Relaxed structures: HfMn4Al

One point defect at a time was put into HfMn4Al: Al vacancy; Mn vacancy; Hf vacancy. The perfect cell has 24 atoms. Its lattice was held, and the atoms relaxed.

HfMn4Al (F-43m), spin-polarized, relaxed in PBEsol (VASP):
{"group": "F-43m", "cell": {"a": 6.713}, "sites": [["Al", "4d", 0.25, 0.25, 0.75], ["Hf", "4a", 0, 0, 0], ["Mn", "16e", 0.1238, 0.1238, 0.3762]]}

A neutral Al vacancy in HfMn4Al (F-43m), 24-atom cell, spin-polarized, relaxed in PBEsol (VASP):
{"group": "P-43m", "cell": {"a": 6.713}, "sites": [["Al", "3d", 0, 0, 0.5], ["Hf", "4e", 0.2581, 0.2581, 0.7419], ["Mn", "4e", 0.1244, 0.1244, 0.1244], ["Mn", "12i", 0.1233, 0.3716, 0.3716]]}

A neutral Al vacancy in HfMn4Al (F-43m), 24-atom cell, spin-polarized, relaxed in r2SCAN (VASP) (doubtful):
{"group": "P-43m", "cell": {"a": 6.784}, "sites": [["Al", "3d", 0, 0, 0.5], ["Hf", "4e", 0.2582, 0.2582, 0.7418], ["Mn", "4e", 0.1277, 0.1277, 0.1277], ["Mn", "12i", 0.1154, 0.3705, 0.3705]]}

A neutral Mn vacancy in HfMn4Al (F-43m), 24-atom cell, spin-polarized, relaxed in PBEsol (VASP):
{"group": "R3m", "cell": {"a": 9.494, "c": 11.628}, "sites": [["Al", "3a", 0, 0, 0.2513], ["Al", "9b", 0.168, 0.3359, 0.5822], ["Hf", "3a", 0, 0, 0.0014], ["Hf", "9b", 0.1675, 0.3351, 0.3329], ["Mn", "9b", 0.0801, 0.1602, 0.7903], ["Mn", "9b", 0.1597, 0.0798, 0.4609], ["Mn", "9b", 0.1673, 0.3345, 0.958], ["Mn", "18c", 0.0834, 0.4142, 0.7918]]}

A neutral Mn vacancy in HfMn4Al (F-43m), 24-atom cell, spin-polarized, relaxed in r2SCAN (VASP) (doubtful):
{"group": "R3m", "cell": {"a": 9.595, "c": 11.751}, "sites": [["Al", "3a", 0, 0, 0.2496], ["Al", "9b", 0.1688, 0.3376, 0.5821], ["Hf", "3a", 0, 0, 0.9992], ["Hf", "9b", 0.0005, 0.5002, 0.0011], ["Mn", "9b", 0.0822, 0.1644, 0.7847], ["Mn", "9b", 0.1625, 0.0813, 0.4675], ["Mn", "9b", 0.1672, 0.3344, 0.9577], ["Mn", "18c", 0.0839, 0.4158, 0.7913]]}

A neutral Hf vacancy in HfMn4Al (F-43m), 24-atom cell, spin-polarized, relaxed in PBEsol (VASP):
{"group": "P-43m", "cell": {"a": 6.713}, "sites": [["Al", "4e", 0.2386, 0.2386, 0.7614], ["Hf", "3c", 0, 0.5, 0.5], ["Mn", "4e", 0.3778, 0.3778, 0.3778], ["Mn", "12i", 0.1232, 0.1232, 0.3716]]}

A neutral Hf vacancy in HfMn4Al (F-43m), 24-atom cell, spin-polarized, relaxed in r2SCAN (VASP) (doubtful):
{"group": "P-43m", "cell": {"a": 6.784}, "sites": [["Al", "4e", 0.2458, 0.2458, 0.7542], ["Hf", "3c", 0, 0.5, 0.5], ["Mn", "4e", 0.3752, 0.3752, 0.3752], ["Mn", "12i", 0.1231, 0.1231, 0.372]]}
